Relaxed structures: HfO2

The amount of F in HfO2 was varied, by putting it in place of one O atom in cells of 24, 12 and 6 atoms. In each cell the atoms and the lattice relaxed.

F substituting for O in HfO2 (P42/nmc), 6.25% F, relaxed in PBE (VASP):
24
Lattice="0 7.2428 0 -7.182 0 0 3.591 3.6214 5.2034" pbc="T T T"
Hf -3.591 0.051 0.053
Hf -3.591 3.571 0.053
O -3.591 5.432 0.92
O 0 1.811 1.021
O -3.591 1.811 1.14
O 0 5.432 1.072
O -5.371 3.629 1.569
O -1.811 3.629 1.569
O -5.371 7.235 1.569
O -1.811 7.235 1.569
Hf -5.29 1.811 2.558
Hf -1.892 1.811 2.558
Hf -1.772 5.432 2.596
Hf 1.772 5.432 2.596
F 0 9.054 3.542
O -3.591 5.432 3.603
O 0 5.432 3.712
O -3.591 9.054 3.682
O -1.763 3.54 4.164
O 1.763 3.54 4.164
O -1.763 7.324 4.164
O 1.763 7.324 4.164
Hf -3.591 7.247 5.202
Hf -3.591 10.86 5.202

F substituting for O in HfO2 (P42/nmc), 12.5% F, relaxed in PBE (VASP):
12
Lattice="-3.5334 3.6975 0 -3.5334 -3.6975 0 3.5334 0 5.1996" pbc="T T T"
Hf -3.533 -3.58 0.048
Hf -3.533 -0.117 0.048
O -3.533 1.849 0.977
O -3.533 -1.849 1.155
O -5.3 0 1.545
O -1.767 0 1.545
Hf -1.619 -1.849 2.5
Hf -1.914 1.849 2.5
F 0 1.849 3.613
O 0 -1.849 3.801
O -1.767 0 4.132
O 1.767 0 4.132

F substituting for O in HfO2 (P42/nmc), 25% F, spin-polarized, relaxed in PBE (VASP) (doubtful):
6
Lattice="3.3766 0 0 0 3.7825 0 0 0 5.4288" pbc="T T T"
Hf 0 0 0.105
O 0 1.891 1.03
O 1.688 0 1.556
Hf 1.688 1.891 2.557
F 0 1.891 3.995
O 1.688 0 4.33
